Relaxed structures: KMnSbI6

Films of KMnSbI6 with (11-20) faces were cut to different thicknesses. Each has the bulk's composition, and bare surfaces. Indices refer to the conventional cell of the ordered crystal (P312). The in-plane lattice was held at the bulk's, and all atoms relaxed.

KMnSbI6 (P312), spin-polarized, relaxed in r2SCAN:
{"group": "P312", "cell": {"a": 7.663, "c": 7.676}, "sites": [["I", "6l", 0.0124, 0.373, 0.7229], ["K", "1a", 0, 0, 0], ["Mn", "1d", "1/3", "2/3", 0.5], ["Sb", "1f", "2/3", "1/3", 0.5]]}

The (11-20) surface of KMnSbI6 (P312), 7.6 Å film, spin-polarized, relaxed in HSE06:
18
Lattice="13.2874 0 0 0 7.8413 0 0 0 19.7575" pbc="T T F"
I 3.921 1.818 6.446
I 8.923 1.738 7.266
I 13.022 1.053 7.359
I 0.684 4.99 7.955
Mn 2.014 2.624 8.081
Sb 11.163 3.206 8.099
I 4.739 5.319 8.998
I 9.415 5.728 9.065
K 5.912 0.977 9.154
K 12.556 6.864 10.604
I 2.772 2.113 10.692
I 11.383 2.522 10.759
Sb 4.519 4.635 11.658
Mn 8.658 5.217 11.676
I 7.328 2.851 11.802
I 6.378 6.789 12.398
I 2.28 6.103 12.492
I 10.564 6.023 13.312

The (11-20) surface of KMnSbI6 (P312), 7.6 Å film, spin-polarized, relaxed in PBEsol:
18
Lattice="13.0927 0 0 0 7.5599 0 0 0 19.7575" pbc="T T F"
I 3.728 1.642 6.457
I 8.752 1.789 7.316
I 12.825 0.917 7.558
I 0.738 4.779 8.103
Mn 1.967 2.411 8.178
Sb 11.038 3.183 8.237
I 4.677 5.008 8.832
K 5.844 0.881 9.038
I 9.348 5.694 9.07
I 2.801 1.866 10.688
K 12.39 6.679 10.719
I 11.224 2.552 10.925
Sb 4.492 4.376 11.52
Mn 8.513 5.149 11.579
I 7.284 2.781 11.654
I 6.278 6.642 12.2
I 2.206 5.771 12.441
I 10.275 5.918 13.3

The (11-20) surface of KMnSbI6 (P312), 7.6 Å film, spin-polarized, relaxed in r2SCAN:
18
Lattice="13.2736 0 0 0 7.6757 0 0 0 19.7575" pbc="T T F"
I 3.846 1.6 6.437
I 8.83 1.947 7.276
I 12.92 1.023 7.372
I 0.8 4.891 8.021
Mn 1.997 2.457 8.089
Sb 11.164 3.283 8.134
I 4.793 5.059 8.947
K 5.956 0.857 9.12
I 9.426 5.842 9.105
K 12.593 6.818 10.637
I 2.789 1.833 10.653
I 11.429 2.617 10.811
Sb 4.527 4.392 11.623
I 7.437 2.785 11.737
Mn 8.633 5.219 11.669
I 6.283 6.652 12.385
I 2.193 5.729 12.481
I 10.483 6.076 13.321

The (11-20) surface of KMnSbI6 (P312), 11.3 Å film, spin-polarized, relaxed in HSE06:
27
Lattice="13.2874 0 0 0 7.8413 0 0 0 23.5374" pbc="T T F"
I 3.716 3.373 5.932
I 9.146 1.975 6.714
I 0.033 2.022 6.997
K 5.55 1.055 7.667
Sb 11.109 3.553 8.006
Mn 2.214 3.885 8.087
I 0.237 5.623 8.867
I 4.372 5.653 9.316
I 9.122 5.528 9.506
I 2.757 2.036 10.144
I 11.03 2.181 10.455
I 6.804 2.176 10.738
K 0.422 0 11.769
Sb 4.666 3.921 11.769
Mn 8.894 3.921 11.769
I 6.804 5.666 12.799
I 11.03 5.661 13.083
I 2.757 5.805 13.394
I 9.122 2.314 14.032
I 4.372 2.189 14.221
I 0.237 2.218 14.671
Mn 2.214 3.957 15.451
Sb 11.109 4.288 15.532
K 5.55 6.787 15.87
I 0.033 5.82 16.54
I 9.146 5.866 16.823
I 3.716 4.468 17.606

The (11-20) surface of KMnSbI6 (P312), 11.3 Å film, spin-polarized, relaxed in PBEsol:
27
Lattice="13.0927 0 0 0 7.5599 0 0 0 23.5374" pbc="T T F"
I 3.653 3.753 5.996
I 8.965 2.073 6.758
I 0.137 2.165 7.028
K 5.449 1.361 7.598
Sb 10.95 3.618 8.103
Mn 2.15 3.984 8.128
I 0.181 5.69 8.84
I 4.187 5.693 9.492
I 8.998 5.483 9.614
I 2.7 2.085 10.047
I 10.889 2.144 10.51
I 6.791 2.087 10.675
K 0.53 0 11.769
Sb 4.609 3.78 11.769
Mn 8.782 3.78 11.769
I 6.791 5.473 12.862
I 10.889 5.416 13.028
I 2.7 5.475 13.491
I 8.998 2.077 13.923
I 4.187 1.867 14.045
I 0.181 1.87 14.698
Mn 2.15 3.576 15.409
Sb 10.95 3.942 15.435
K 5.449 6.199 15.939
I 0.137 5.395 16.509
I 8.965 5.487 16.78
I 3.653 3.807 17.542

The (11-20) surface of KMnSbI6 (P312), 11.3 Å film, spin-polarized, relaxed in r2SCAN:
27
Lattice="13.2736 0 0 0 7.6757 0 0 0 23.5374" pbc="T T F"
I 3.725 3.38 5.946
I 9.104 1.886 6.761
I 0.06 1.98 6.977
K 5.538 1.003 7.657
Sb 11.088 3.492 8.025
Mn 2.19 3.815 8.076
I 0.232 5.565 8.866
I 4.357 5.61 9.34
I 9.104 5.47 9.513
I 2.737 1.996 10.136
I 11.043 2.116 10.493
I 6.838 2.086 10.707
K 0.417 0 11.769
Sb 4.682 3.838 11.769
Mn 8.881 3.838 11.769
I 6.838 5.59 12.83
I 11.043 5.56 13.044
I 2.737 5.68 13.401
I 9.104 2.206 14.024
I 4.357 2.066 14.198
I 0.232 2.111 14.672
Mn 2.19 3.861 15.462
Sb 11.088 4.184 15.512
K 5.538 6.672 15.88
I 0.06 5.696 16.56
I 9.104 5.79 16.776
I 3.725 4.296 17.592

The (11-20) surface of KMnSbI6 (P312), 15.1 Å film, spin-polarized, relaxed in HSE06:
36
Lattice="13.2874 0 0 0 7.8413 0 0 0 27.3172" pbc="T T F"
I 8.923 1.905 6.336
I 3.967 2.316 6.478
I 12.999 1.395 6.816
Sb 10.965 3.327 7.651
I 0.405 5.226 7.829
K 6.263 0.14 8.006
Mn 1.854 2.904 7.957
I 9.016 5.466 9.024
I 4.107 5.739 9.685
I 10.894 2.138 10.162
I 2.161 2.167 10.592
I 6.765 2.3 10.704
K 0.658 6.751 10.926
Mn 8.913 4.097 11.513
Sb 4.571 4.015 11.952
I 10.98 5.651 12.72
I 6.805 5.594 12.877
I 2.698 5.691 13.583
I 9.342 2.15 13.734
I 0.161 2.247 14.44
I 4.336 2.19 14.597
Sb 11.214 3.826 15.365
Mn 2.269 3.745 15.804
K 7.302 1.09 16.392
I 0.121 5.542 16.614
I 8.804 5.674 16.726
I 4.25 5.703 17.155
I 10.751 2.102 17.632
I 2.372 2.375 18.293
K 12.907 7.701 19.311
Mn 8.497 4.937 19.36
I 7.049 2.615 19.488
Sb 4.321 4.514 19.667
I 6.355 6.447 20.501
I 10.611 5.525 20.84
I 2.28 5.936 20.982

The (11-20) surface of KMnSbI6 (P312), 15.1 Å film, spin-polarized, relaxed in PBEsol:
36
Lattice="13.0927 0 0 0 7.5599 0 0 0 27.3172" pbc="T T F"
I 8.819 1.957 6.538
I 4.034 2.548 6.817
I 12.964 1.447 7.092
Sb 10.877 3.388 7.881
I 0.378 5.245 8.012
K 6.261 0.133 8.096
Mn 1.868 3.013 8.144
I 9.106 5.563 9.273
I 3.856 5.944 9.819
I 10.742 2.198 10.407
I 6.653 2.527 10.562
I 2.105 2.349 10.737
K 0.447 6.801 11.099
Mn 8.746 4.104 11.653
Sb 4.44 4.056 11.947
I 6.74 5.648 12.913
I 10.791 5.504 12.962
I 9.007 2.041 13.66
I 2.461 5.519 13.657
I 0.194 1.912 14.404
I 4.245 2.056 14.355
Sb 10.987 3.504 15.371
Mn 2.199 3.456 15.664
K 6.994 0.759 16.218
I 8.651 5.211 16.58
I 0.107 5.033 16.755
I 4.196 5.362 16.91
I 10.402 1.616 17.498
I 2.559 1.997 18.045
Mn 8.415 4.546 19.173
K 12.807 7.427 19.221
I 6.924 2.314 19.305
Sb 4.33 4.172 19.437
I 6.417 6.113 20.226
I 10.581 5.012 20.5
I 2.273 5.603 20.779

The (11-20) surface of KMnSbI6 (P312), 15.1 Å film, spin-polarized, relaxed in r2SCAN:
36
Lattice="13.2736 0 0 0 7.6757 0 0 0 27.3172" pbc="T T F"
I 8.943 2.026 6.398
I 4.088 2.525 6.649
I 13.091 1.497 6.881
Sb 11.017 3.408 7.763
K 6.389 0.16 8.006
Mn 1.898 3.034 8.008
I 0.408 5.319 7.954
I 9.175 5.621 9.184
I 3.998 6.046 9.79
I 10.904 2.162 10.263
I 6.715 2.543 10.548
I 2.167 2.359 10.646
K 0.444 6.942 11.052
Mn 8.844 4.173 11.627
Sb 4.503 4.154 11.925
I 10.969 5.555 12.909
I 6.786 5.742 12.941
I 2.487 5.609 13.628
I 9.124 2.067 13.689
I 0.149 1.934 14.377
I 4.332 2.121 14.408
Sb 11.14 3.521 15.392
Mn 2.207 3.502 15.69
K 7.081 0.734 16.265
I 8.804 5.316 16.671
I 0.078 5.132 16.769
I 4.267 5.514 17.054
I 10.634 1.63 17.527
I 2.538 2.054 18.134
Mn 8.535 4.642 19.309
K 13.026 7.516 19.312
I 7.045 2.356 19.363
Sb 4.38 4.267 19.554
I 6.454 6.179 20.436
I 10.725 5.151 20.669
I 2.306 5.65 20.92
